Computed properties of CuCrAsCl (R3m)

This crystal was derived from CuCrAsBr (R3m; itself made from CuCrS2 by substitution) by replacing Br by Cl.

How was it computed?
The geometry is from PBE (VASP, 500 eV cutoff) under symmetry constraints. Values from the machine-learned potential PET-OMat-S follow a separate relaxation.

Computing times, on virtual CPUs of a shared server
Method | k-points | One run
PBE (VASP) | 11×11×11 | 2.5 min on 6 CPUs
PET-OMat-S | n/a | under 1 s on 1 CPU
One run is the wall time to compute the 4-atom cell from scratch, at fixed geometry with those k-points, plus any analysis of its bands, orbitals and charges, which differs between methods.

A machine-learned potential finds that this structure, once disturbed, distorts and gains at least 199 meV per atom. The spins were started parallel, and another order may lie lower.

Where are the atoms?
The crystal is trigonal (R3m). Its primitive cell in JSON:
{"lattice_angstrom": [[1.7984, 3.1149, 0.0], [-1.7984, 3.1149, 0.0], [0.0, -2.0766, 6.8224]], "species": ["Cr", "Cu", "As", "Cl"], "fractional": [[0.9929, 0.9929, 0.9786], [0.1519, 0.1519, 0.4557], [0.2635, 0.2635, 0.7905], [0.748, 0.748, 0.244]]}

Cr has 3 As at 2.44 and 3 Cl at 2.76 Å; Cu has 1 As at 2.28 and 3 Cl at 2.53 Å.

What does the calculation predict?
Band gap (eV): PBE gives 0.61
Formation energy (eV/atom): PBE gives −0.069, PET-OMat-S gives −0.121
Spin moment per atom (μB): PBE gives 0.75
Volume per atom (Å³): PBE gives 19.11, PET-OMat-S gives 19.16
Harmonic-mean electron mass (m_e): PBE gives 0.900
Harmonic-mean hole mass (m_e): PBE gives 1.02

In PBE the valence edge is mainly Cr d and As p; the conduction edge is mainly Cr d.

What is known of its stability?
At 0 K, PET-OMat-S finds a vibration that is very soft or unstable.